Computed properties of MgCdHgZnS4 (P3)

This crystal was derived from MgCd2ZnS4 (P3m1; itself made from CdS by substitution) by replacing 50% of the Cd by Hg in an ordered pattern.

The geometry is from PBEsol (VASP, 450 eV cutoff) under symmetry constraints. Single-point runs followed with the hybrid HSE06@PBE (GPAW). Values from the machine-learned potential PET-MAD-S 1.6 follow a separate relaxation.

Computing times, on virtual CPUs of a shared server
Method | k-points | One run
PBEsol (VASP) | 3×3×2 | not given
r2SCAN (Quantum ESPRESSO) | 3×3×2 | 12 min on 16 CPUs
HSE06@PBE (GPAW) | 2×2×1 | not given
PET-MAD-S 1.6 | n/a | under 1 s on 1 CPU
One run is the wall time to compute the 24-atom cell from scratch, at fixed geometry with those k-points, plus any analysis of its bands, orbitals and charges, which differs between methods.

Spin-orbit coupling is left out of the properties listed below, though the crystal holds Hg. The formation energy's elemental references include the S8 molecule.

Property | Method and value
Band gap (eV) | PBEsol gives 1.05, HSE06@PBE gives 2.13
Formation energy (eV/atom) | PBEsol gives −0.730, PET-MAD-S 1.6 gives −0.915
Volume per atom (Å³) | PBEsol gives 22.95, PET-MAD-S 1.6 gives 23.37
Bulk modulus (GPa) | PET-MAD-S 1.6 gives 61

In PBEsol the gap is direct in this ordered cell; the valence edge is mainly S p; the conduction edge is mainly S s and Hg s.

At 0 K, PET-MAD-S 1.6 finds no imaginary vibration at the zone centre.

Trigonal, P3 (No. 143), with a = 6.943 Å, c = 13.190 Å
Mg 3d (0.3331, 0.0018, 0.2517)
S 3d (0.3335, 0.0010, 0.5743), 1c (2/3, 1/3, 0.8010), 1b (1/3, 2/3, 0.7998), 1a (0, 0, 0.7991), 3d (0.3354, 0.0026, 0.0666), 1c (2/3, 1/3, 0.3119), 1b (1/3, 2/3, 0.3078), 1a (0, 0, 0.3121)
Zn 3d (0.3344, 0.0004, 0.7503)
Cd 1c (2/3, 1/3, 0.9922), 1c (2/3, 1/3, 0.5025), 1a (0, 0, 0.5027)
Hg 1b (1/3, 2/3, 0.9915), 1a (0, 0, 0.9904), 1b (1/3, 2/3, 0.4985)